Relaxed structures: RbNdS2

Superlattices of RbNdS2 and RbLaS2 were built with (0001) interfaces. Each has n planes of Nd and then n of La, and n was varied. Each stands free: its atoms and lattice relaxed, so the two kinds of layer share one in-plane lattice. The two pure crystals are given unstrained, in the same structure.

RbLaS2 (R-3m), relaxed in PBEsol (VASP):
{"group": "R-3m", "cell": {"a": 4.266, "c": 22.636}, "sites": [["La", "3b", 0, 0, 0.5], ["Rb", "3a", 0, 0, 0], ["S", "6c", 0, 0, 0.233]]}
